Relaxed structures: W2B

Films of W2B with (101) faces were cut to different thicknesses. Each has the bulk's composition, and bare surfaces. The in-plane lattice was held at the bulk's, and all atoms relaxed.

W2B (I4/mcm), relaxed in PBEsol:
{"group": "I4/mcm", "cell": {"a": 5.538, "c": 4.748}, "sites": [["B", "4a", 0, 0, 0.25], ["W", "8h", 0.1699, 0.3301, 0]]}

The (101) surface of W2B (I4/mcm), 3.6 Å film, relaxed in PBEsol:
6
Lattice="4.5792 0 0 -1.2306 4.4107 0 0 0 15.38" pbc="T T F"
W 1.828 0.836 6.639
B 0.748 2.876 6.911
W 2.92 3.579 7.161
W 4.12 1.505 8.219
B 1.713 2.208 8.469
W 0.634 4.248 8.741

The (101) surface of W2B (I4/mcm), 5.4 Å film, relaxed in PBEsol:
9
Lattice="4.5792 0 0 -1.2306 4.4107 0 0 0 17.1822" pbc="T T F"
W 1.816 0.866 6.685
B 0.698 3.004 6.85
W 2.913 3.539 7.142
W -0.417 1.499 8.199
B 1.859 2.092 8.591
W 0.669 4.151 8.983
W 2.969 3.496 10.041
B 3.05 1.219 10.332
W 0.689 1.721 10.497

The (101) surface of W2B (I4/mcm), 7.2 Å film, relaxed in PBEsol:
12
Lattice="4.5792 0 0 -1.2306 4.4107 0 0 0 18.9844" pbc="T T F"
W 1.797 0.916 6.708
B 0.621 3.041 6.761
W 2.887 3.488 7.105
W -0.393 1.486 8.224
B 1.894 2.055 8.696
W 0.695 4.117 8.911
W 2.997 3.51 10.073
B 3.029 1.161 10.289
W 0.736 1.73 10.761
W 0.805 4.138 11.88
B 4.301 0.175 12.223
W 3.125 2.3 12.277

The (101) surface of W2B (I4/mcm), 9.0 Å film, relaxed in PBEsol:
15
Lattice="4.5792 0 0 -1.2306 4.4107 0 0 0 20.7866" pbc="T T F"
W 1.809 0.907 6.693
B 0.618 3.036 6.772
W 2.886 3.501 7.118
W -0.396 1.489 8.233
B 1.894 2.064 8.656
W 0.702 4.136 8.91
W 3.007 3.498 10.096
B 3.09 1.159 10.393
W 0.787 1.707 10.691
W 0.79 4.069 11.877
B 4.284 0.25 12.131
W 3.114 2.3 12.554
W 0.822 1.592 13.669
B -0.247 3.693 14.015
W 1.961 4.268 14.093
